Relaxed structures: NaCl

In NaCl, a fraction x of the Na atoms was replaced by Li. Every composition used one cell of 8 atoms with 4 of these sites, and the atoms and the lattice relaxed.

LiCl (Fm-3m), relaxed in r2SCAN (VASP) (doubtful):
{"group": "Fm-3m", "cell": {"a": 5.074}, "sites": [["Cl", "4b", 0, 0, 0.5], ["Li", "4a", 0, 0, 0]]}
